Relaxed structures: TaNbO5

One point defect at a time was put into TaNbO5: O vacancy (site 3 of 4); O vacancy (site 4 of 4); Ta vacancy. The perfect cell has 28 atoms. Its lattice was held, and the atoms relaxed.

TaNbO5 (P21/m), relaxed in PBE (VASP):
{"group": "P2_1/m", "cell": {"a": 3.871, "b": 7.752, "c": 6.823, "beta": 105.36}, "sites": [["Nb", "2e", 0.3743, 0.25, 0.2182], ["O", "2e", 0.1816, 0.75, 0.8703], ["O", "2e", 0.1991, 0.25, 0.8681], ["O", "2e", 0.472, 0.75, 0.4961], ["O", "4f", 0.3343, 0.0019, 0.2036], ["Ta", "2e", 0.3331, 0.75, 0.2004]]}

A neutral O vacancy (site 3 of 4) in TaNbO5 (P21/m), 28-atom cell, relaxed in PBE (VASP):
27
Lattice="-2.051 0 -6.5831 7.7424 0 0.0152 0 -7.7522 0" pbc="T T T"
O 0.921 -5.814 -5.789
O 4.811 -5.814 -5.689
O 4.661 -1.938 -5.638
O 2.682 -7.74 -5.273
O 2.682 -3.888 -5.273
Ta -1.166 -1.938 -5.264
Nb -0.958 -5.814 -5.175
Nb 2.896 -5.814 -5.163
O -0.904 -3.866 -5.206
Ta 2.68 -1.938 -5.194
O -0.904 -0.01 -5.206
O -0.908 -5.814 -3.277
O 2.993 -5.814 -3.297
O 2.304 -1.938 -3.334
O 6.542 -1.938 -3.26
O 2.983 -3.859 -1.431
Nb 2.795 -1.938 -1.406
Nb 6.631 -1.938 -1.391
O 2.983 -0.017 -1.431
Ta 2.988 -5.814 -1.336
Ta 6.851 -5.814 -1.337
O 6.826 -3.861 -1.271
O 6.826 -0.015 -1.271
O 1.043 -5.814 -0.872
O 4.921 -5.814 -0.876
O 0.92 -1.938 -0.765
O 4.748 -1.938 -0.815

A neutral O vacancy (site 4 of 4) in TaNbO5 (P21/m), 28-atom cell, spin-polarized, relaxed in PBE (VASP):
27
Lattice="-2.051 0 -6.5831 7.7424 0 0.0152 0 -7.7522 0" pbc="T T T"
O 4.709 -5.814 -5.767
O 0.809 -5.814 -5.719
Ta -1.14 -1.938 -5.658
O 4.599 -1.938 -5.639
O 0.814 -1.938 -5.502
O 2.726 -7.726 -5.205
Nb -1.094 -5.814 -5.162
O 2.726 -3.902 -5.205
Ta 2.664 -1.938 -5.202
Nb 2.787 -5.814 -5.144
O -1.179 -3.822 -5.141
O -1.179 -0.054 -5.141
O 2.848 -5.814 -3.255
O 6.7 -5.814 -3.284
O 3.155 -1.938 -3.329
O 6.812 -3.818 -1.498
Nb 3.065 -1.938 -1.51
O 6.812 -0.058 -1.498
Ta 2.889 -5.814 -1.321
Ta 6.755 -5.814 -1.346
O 2.949 -3.87 -1.306
O 2.949 -0.006 -1.306
O 1.162 -1.938 -1.029
Nb 6.833 -1.938 -1.033
O 0.946 -5.814 -0.86
O 4.849 -5.814 -0.868
O 4.802 -1.938 -0.703

A neutral Ta vacancy in TaNbO5 (P21/m), 28-atom cell, spin-polarized, relaxed in PBE (VASP):
27
Lattice="-2.051 0 -6.5831 7.7424 0 0.0152 0 -7.7522 0" pbc="T T T"
O 4.34 -1.938 -6.096
O 4.763 -5.814 -5.791
O 0.957 -1.938 -5.792
O 1.023 -5.814 -5.684
O 2.894 -7.741 -5.221
O 2.894 -3.887 -5.221
Nb 2.918 -5.814 -5.072
Nb -0.916 -5.814 -5.027
Ta 2.683 -1.938 -5.021
O 5.955 -7.434 -4.735
O 5.955 -4.194 -4.735
O -1.012 -1.938 -3.592
O -0.228 -5.814 -3.227
O 3.002 -5.814 -3.21
O 2.797 -1.938 -3.172
Nb 6.712 -1.938 -1.818
O 6.747 -7.726 -1.49
O 6.747 -3.902 -1.49
Ta 3.079 -5.814 -1.268
Ta 6.995 -5.814 -1.337
O 4.805 -1.938 -1.251
O 2.911 -7.744 -1.225
O 2.911 -3.884 -1.225
O 0.845 -1.938 -1.203
Nb 2.673 -1.938 -1.161
O 4.975 -5.814 -0.942
O 1.098 -5.814 -0.659
